Relaxed structures: SiO2

One point defect at a time was put into SiO2: O interstitial; H interstitial. The perfect cell has 27 atoms. Its lattice was held, and the atoms relaxed.

A neutral O interstitial in SiO2 (P3121), 27-atom cell, relaxed in LDA:
28
Lattice="-2.4329 -4.214 -5.3652 -2.4329 4.214 -5.3652 4.8659 0 -5.3652" pbc="T T T"
Si 0.993 1.753 -12.375
O 1.451 0.387 -11.685
O -1.31 -1.148 -11.394
O 1.004 2.939 -11.279
Si -2.226 0.002 -10.737
O 1.163 -3.163 -10.099
O -1.289 1.156 -10.089
O -3.098 -0.607 -9.537
O 1.812 -0.75 -9.385
Si 1.125 -2.107 -8.881
Si -1.341 2.016 -8.731
O 2.053 2.666 -8.461
O -0.375 -1.821 -8.381
O -2.845 2.115 -8.199
O -2.821 -2.491 -7.754
O 1.96 -2.677 -7.625
O -0.285 1.504 -7.632
Si 1.202 2.022 -7.253
Si -1.338 -2.273 -7.163
O 2.049 0.709 -6.894
O -0.796 -3.619 -6.474
O -1.336 -1.138 -6.02
Si 2.64 0.068 -5.56
Si -2.289 -0.092 -5.27
O 1.198 -0.146 -4.787
O -1.424 1.155 -4.751
Si -1.325 2.266 -3.593
O 1.711 -0.684 -3.543

A neutral H interstitial in SiO2 (P3121), 27-atom cell, spin-polarized, relaxed in LDA:
28
Lattice="-2.4329 -4.214 -5.3652 -2.4329 4.214 -5.3652 4.8659 0 -5.3652" pbc="T T T"
Si 1.188 1.877 -12.555
O 1.732 0.583 -11.758
O -1.22 -1.233 -11.316
Si -2.156 -0.078 -10.707
O -1.198 1.1 -10.167
O 1.023 -3.234 -10.036
O -3.08 -0.699 -9.531
O 1.715 -0.738 -9.496
Si -1.249 2.253 -9.027
Si 1.15 -2.122 -8.888
O -2.772 2.157 -8.48
O -0.297 -1.797 -8.264
O 2.161 2.373 -8.331
O -0.301 1.868 -7.775
O 2.123 -2.65 -7.71
O -2.722 -2.52 -7.642
Si -1.234 -2.324 -7.071
Si 1.182 1.888 -7.137
O -0.7 -3.719 -6.489
O 1.618 0.474 -6.514
O 3.689 -1.033 -6.255
O -1.256 -1.216 -5.903
Si 2.578 -0.214 -5.35
Si -2.226 -0.102 -5.272
O -1.175 0.952 -4.588
H 0.214 0.127 -4.29
O 1.124 -0.32 -4.133
Si -1.213 2.177 -3.497
